Crystal record: Pb5Si10C (P3m1)

Pb5Si10C was derived from Sn5Si10C (P3m1; itself made from Si by substitution) by replacing Sn by Pb.

The geometry is from r2SCAN (VASP, 520 eV cutoff) under symmetry constraints. Single-point runs followed with the hybrid HSE06 (VASP). Values from PBEsol (GPAW) follow a separate relaxation.

Computing times, on virtual CPUs of a shared Intel Xeon server
Method | k-points | One run
r2SCAN (VASP) | 9×9×1 | not given
r2SCAN (GPAW) | 9×9×1 | 13 min on 8 CPUs
PBEsol (GPAW) | 9×9×1 | 2.4 min on 8 CPUs
SCAN (VASP) | 9×9×1 | not given
HSE06 (VASP) | 8×8×1 | not given
HSEsol (VASP) | 8×8×1 | not given
One run is the wall time to compute the 16-atom cell from scratch, at fixed geometry with those k-points, plus any analysis of its bands, orbitals and charges, which differs between methods. HSE06 (VASP) takes its exact exchange from every second k-point along each axis. HSEsol (VASP) takes its exact exchange from every second k-point along each axis.

A machine-learned potential finds that this structure, once disturbed, distorts and gains at least 58 meV per atom. The formation energy's elemental references include diamond-cubic C. HSE06 tends to make a metal's bands too wide and its moments too large, so a GGA is often nearer to measurement. The density of states is a broadened average over interpolated bands, and can be 20% or more from the value at the Fermi level itself.

The crystal is trigonal, P3m1 (No. 156), with a = 3.878 Å, c = 30.179 Å. Its sites are C 1b (1/3, 2/3, 0.3521); Si 1c (2/3, 1/3, 0.1820), 1b (1/3, 2/3, 0.1560), 1c (2/3, 1/3, 0.2605), 1b (1/3, 2/3, 0.2886), 1c (2/3, 1/3, 0.4678), 1b (1/3, 2/3, 0.5960), 1c (2/3, 1/3, 0.7258), 1b (1/3, 2/3, 0.7505), 1c (2/3, 1/3, 0.8552), 1b (1/3, 2/3, 0.8297); Pb 1b (1/3, 2/3, 0.0645), 1c (2/3, 1/3, 0.3779), 1b (1/3, 2/3, 0.5089), 1c (2/3, 1/3, 0.6374), 1c (2/3, 1/3, 0.9471).

Formation energy (eV/atom): r2SCAN gives 0.412, PBEsol gives 0.422
Volume per atom (Å³): r2SCAN gives 24.56, PBEsol gives 23.82
Density of states within 0.4 eV of E_F (states/eV per atom): r2SCAN gives 0.22, HSE06 gives 0.16, PBEsol gives 0.32

It has no band gap in r2SCAN, and the states at the Fermi level are mainly Pb p and Si p. It has none in HSE06 or HSEsol either.

At 0 K, the machine-learned potential MACE-MPA-0 finds it unstable, with imaginary vibration in a supercell of 64 atoms (down to 44i cm⁻¹). In r2SCAN it is unstable against its elements.